Relaxed structures: C16H11N3

Hydrostatic pressure was applied to C16H11N3. The atoms and the lattice relaxed at each pressure.

C16H11N3 (P-1), at 4 GPa, relaxed in HSE06+D3 (VASP):
{"group": "P-1", "cell": {"a": 8.022, "b": 8.108, "c": 8.464, "alpha": 66.88, "beta": 75.94, "gamma": 76.95}, "sites": [["C", "2i", 0.0018, 0.7647, 0.0576], ["C", "2i", 0.0144, 0.8063, 0.2006], ["C", "2i", 0.0284, 0.3024, 0.2349], ["C", "2i", 0.0495, 0.3414, 0.3771], ["C", "2i", 0.1215, 0.7547, 0.77], ["C", "2i", 0.1418, 0.789, 0.913], ["C", "2i", 0.1475, 0.2911, 0.946], ["C", "2i", 0.1587, 0.8634, 0.2051], ["C", "2i", 0.1667, 0.3236, 0.089], ["C", "2i", 0.1988, 0.395, 0.376], ["C", "2i", 0.2914, 0.848, 0.922], ["C", "2i", 0.2993, 0.8817, 0.0652], ["C", "2i", 0.3186, 0.9334, 0.516], ["C", "2i", 0.3203, 0.3775, 0.0941], ["C", "2i", 0.3369, 0.4113, 0.2339], ["C", "2i", 0.4497, 0.7225, 0.4298], ["H", "2i", 0.0557, 0.6682, 0.5145], ["H", "2i", 0.0965, 0.2053, 0.6958], ["H", "2i", 0.1637, 0.9028, 0.3115], ["H", "2i", 0.2127, 0.4275, 0.4841], ["H", "2i", 0.2517, 0.3087, 0.835], ["H", "2i", 0.2714, 0.0618, 0.5319], ["H", "2i", 0.3984, 0.8714, 0.814], ["H", "2i", 0.4133, 0.9266, 0.0723], ["H", "2i", 0.4248, 0.3898, 0.9842], ["H", "2i", 0.4549, 0.4507, 0.2384], ["H", "2i", 0.4623, 0.3533, 0.644], ["N", "2i", 0.2559, 0.7802, 0.623], ["N", "2i", 0.3399, 0.6425, 0.5687], ["N", "2i", 0.4418, 0.9016, 0.3921]]}
